Relaxed structures: Cu2ClI

In Cu2ClI, every Cl atom was replaced by F or Br. Each began in the structure of Cu2ClI, and the atoms and the lattice relaxed within its symmetry.

Cu2ClI (P3m1), unstable to distortion according to a learned potential, relaxed in PBEsol:
{"group": "P3m1", "cell": {"a": 3.989, "c": 6.509}, "sites": [["Cl", "1a", 0, 0, 0.9968], ["Cu", "1a", 0, 0, 0.3457], ["Cu", "1b", "1/3", "2/3", 0.9], ["I", "1b", "1/3", "2/3", 0.5075]]}

Cu2BrI (P3m1), relaxed in PBEsol:
{"group": "P3m1", "cell": {"a": 4.078, "c": 6.68}, "sites": [["Br", "1a", 0, 0, 0.9991], ["Cu", "1a", 0, 0, 0.3618], ["Cu", "1b", "1/3", "2/3", 0.8855], ["I", "1b", "1/3", "2/3", 0.5036]]}

Cu2BrI (P3m1), held on the lattice of Cu2ClI, relaxed in PBEsol:
{"group": "P3m1", "cell": {"a": 3.989, "c": 6.509}, "sites": [["Br", "1a", 0, 0, 0.997], ["Cu", "1a", 0, 0, 0.3598], ["Cu", "1b", "1/3", "2/3", 0.8889], ["I", "1b", "1/3", "2/3", 0.5044]]}
